Relaxed structures: Sb2SeTe2

One point defect at a time was put into Sb2SeTe2: Se vacancy (6-fold site); Te-on-Sb antisite (site 1 of 4). The perfect cell has 30 atoms. Its lattice was held, and the atoms relaxed.

A neutral Se vacancy (6-fold site) in Sb2SeTe2 (P1), 30-atom cell, relaxed in PBE+D3(BJ) (VASP):
29
Lattice="7.2566 -4.1896 0.0022 -2.4162 4.1896 9.7895 -7.2566 -8.3791 -0.0022" pbc="T T T"
Se 3.622 -2.091 0.038
Sb 2.478 -4.17 1.668
Sb -1.257 -2.043 1.831
Sb -1.233 -10.456 1.894
Sb -4.775 -8.378 1.91
Sb 2.463 -8.392 1.855
Sb -1.271 -6.332 1.957
Te 1.198 -6.314 3.499
Te 1.229 -2.081 3.495
Te -6.065 -6.287 3.62
Te 4.826 -4.185 3.62
Te -2.349 -4.154 3.681
Te -2.403 -8.407 3.776
Se 0.022 -4.157 6.23
Te -3.689 -2.092 6.207
Te -3.655 -6.253 6.277
Se -7.214 -4.156 6.287
Te 3.584 -2.131 6.27
Se 0.011 0.006 6.302
Sb -1.164 2.099 7.83
Sb -0.784 -6.204 7.89
Sb -4.962 -4.176 7.851
Sb -1.129 -2.034 7.863
Sb 2.35 0.002 7.88
Sb 2.053 -4.474 8
Te -2.358 -8.319 9.721
Te -2.364 -4.183 9.723
Te -2.463 -0.009 9.686
Se 1.169 -2.127 9.786

A neutral Te-on-Sb antisite (site 1 of 4) in Sb2SeTe2 (P1), 30-atom cell, relaxed in PBE+D3(BJ) (VASP):
30
Lattice="7.2566 -4.1896 0.0022 -2.4162 4.1896 9.7895 -7.2566 -8.3791 -0.0022" pbc="T T T"
Sb -4.783 -8.404 1.83
Sb -1.26 -10.48 1.9
Sb 2.462 -8.372 1.851
Sb -1.254 -6.288 1.869
Sb 2.476 -4.192 1.863
Sb -1.26 -2.093 1.908
Te -6.082 -6.283 3.534
Te 1.19 -2.099 3.544
Te 1.192 -6.28 3.55
Te -2.388 -8.378 3.655
Te -2.405 -4.217 3.693
Te 4.869 -4.169 3.756
Te -3.661 -6.271 6.208
Te -3.667 -2.105 6.236
Te 3.644 -2.131 6.176
Se -7.221 -4.187 6.287
Se 0.038 -4.172 6.316
Se 0.013 -0.008 6.283
Sb -1.092 -6.275 7.82
Sb -1.112 -2.084 7.845
Sb -1.093 2.092 7.803
Sb -4.96 -4.183 7.947
Sb 2.319 -4.186 7.939
Te 2.344 0.003 7.915
Te -2.409 -8.389 9.704
Te -2.404 -4.202 9.725
Te -2.394 0.021 9.744
Se -6.067 -2.089 9.757
Se 1.192 -2.093 9.771
Se 1.162 2.111 9.782
